Trigonal Mn2Ge2STe3 from first principles

This crystal was built from Sn2Ge2STe3 (R3m; itself made from GeTe by substitution) by replacing Sn by Pb, then replacing Pb by Mn.

The DFT code relaxed the cell in r2SCAN, with the DFT code's soft PAW datasets, plane waves to 500 eV, Gaussian smearing of 0.1 eV. A copy was also relaxed with the hybrid HSE06 and PBEsol.

Computing times, on virtual CPUs of a shared AMD EPYC server
Method | k-points | One run
r2SCAN | 9×9×9 | 3.1 min on 2 CPUs
PBEsol | 9×9×9 | 3.1 min on 1 CPU
r2SCAN+rVV10 | 9×9×9 | 1.9 min on 2 CPUs
HSE06 | 9×9×9 | 2.7 min on 16 CPUs
PBEsol+DMFT (w2dynamics) | 10×10×10 | not given
One run is the wall time to compute the 8-atom cell from scratch, at fixed geometry with those k-points, plus any analysis of its bands, orbitals and charges, which differs between methods. DMFT's k-points and times are for primitive cells, which can have fewer atoms, and one run covers its bands and all the iterations of its loop.

A machine-learned potential finds that this structure, once disturbed, distorts and gains at least 11 meV per atom. Spin-orbit coupling is left out of the properties listed below, though the crystal holds Te. The formation energy's elemental references include antiferromagnetic fcc Mn and the S8 molecule. Bulk Mn2Ge2STe3 was computed with parallel spins. At its relaxed geometry under PBEsol, the lower of two antiparallel starts ends about 75 meV per magnetic atom lower, so the moment, gap and stability given are not the ground state's.

The crystal is trigonal (R3m). Its primitive cell in extended XYZ format, in Å:
8
Lattice="-2.0432 3.5388 0 -2.0432 -3.5388 0 2.0432 -1.1796 13.384" pbc="T T T"
S -2.043 1.18 1.916
Ge 0 0 0.197
Ge 0 0 10.022
Mn -2.043 1.18 6.499
Mn -2.043 -1.18 3.016
Te 0 -2.359 11.928
Te -2.043 -1.18 8.324
Te 0 0 4.943

Property | Method and value
Band gap (eV) | r2SCAN gives 0.04, HSE06 gives 0.44, PBEsol gives 0.00
Formation energy (eV/atom) | r2SCAN gives −0.309, HSE06 gives −0.378, PBEsol gives −0.059
Spin moment per atom (μB) | r2SCAN gives 1.25, HSE06 gives 1.25, PBEsol gives 1.19
Volume per atom (Å³) | r2SCAN gives 24.19, HSE06 gives 24.31, PBEsol gives 22.48

The r2SCAN gap is so narrow that the bands may be crossed or inverted. Dynamical mean-field theory (PBEsol+DMFT in w2dynamics; U = 6 eV and J = 0.76 eV on Mn d; a static U of 3 eV on S p and 2 eV on Te p) describes the paramagnet at 600 K. Such results depend on U and J, and a gap is typically 0.6 eV off. The paramagnet is an insulator, whose states are 11% Mn d just below the gap and 81% just above. It has a gap of about 0.4 eV and unscreened d moments of up to 4.4 μB.

At 0 K, r2SCAN finds it unstable in this magnetic order.